Computed properties of Ag2InSeS2 (Cc)

Ag2InSeS2 was derived from Cu2InSeS2 (Cc) by replacing Cu by Ag.

The geometry is from r2SCAN (VASP, 500 eV cutoff) under symmetry constraints. Single-point runs followed with the hybrid HSE06 (VASP). Values from PBEsol (VASP) and the machine-learned potential PET-OMAD-S follow a separate relaxation.

Computing times, on virtual CPUs of a shared AMD EPYC server
Method | k-points | One run
r2SCAN (VASP) | 6×6×5 | 7.9 min on 16 CPUs
PBEsol (VASP) | 6×6×5 | 2.5 min on 8 CPUs
HSE06 (VASP) | 6×6×6 | 2 h on 16 CPUs
PET-OMAD-S | n/a | under 1 s on 1 CPU
One run is the wall time to compute the 12-atom cell from scratch, at fixed geometry with those k-points, plus any analysis of its bands, orbitals and charges, which differs between methods. HSE06 (VASP) takes its exact exchange from every second k-point along each axis.

The formation energy's elemental references include the S8 molecule. HSE06 tends to make a metal's bands too wide and its moments too large, so a GGA is often nearer to measurement. The density of states is a broadened average over interpolated bands, and can be 20% or more from the value at the Fermi level itself.

data_Ag2InSeS2
_symmetry_space_group_name_H-M 'Cc'
_symmetry_Int_Tables_number 9
_cell_length_a 7.19
_cell_length_b 12.528
_cell_length_c 7.101
_cell_angle_alpha 90
_cell_angle_beta 110.65
_cell_angle_gamma 90
loop_
_atom_site_label
_atom_site_fract_x
_atom_site_fract_y
_atom_site_fract_z
S1 0.1222 0.0853 0.368
S2 0.1213 0.4229 0.361
Ag1 0.0033 0.0742 0.9977
Ag2 0.0071 0.2524 0.4817
Se1 0.122 0.2468 0.8697
In1 0.4871 0.0826 0.4838

Property | Method and value
Formation energy (eV/atom) | r2SCAN gives −0.345, PBEsol gives −0.235, PET-OMAD-S gives −0.223
Volume per atom (Å³) | r2SCAN gives 24.94, PBEsol gives 24.16, PET-OMAD-S gives 24.17
Bulk modulus (GPa) | PET-OMAD-S gives 60
Density of states within 0.4 eV of E_F (states/eV per atom) | r2SCAN gives 0.48, HSE06 gives 0.39, PBEsol gives 0.46

It has no band gap in r2SCAN, and the states at the Fermi level are mainly Ag d, Se p and S p. It has none in HSE06 either.

At 0 K, PET-OMAD-S finds no imaginary vibration at the zone centre.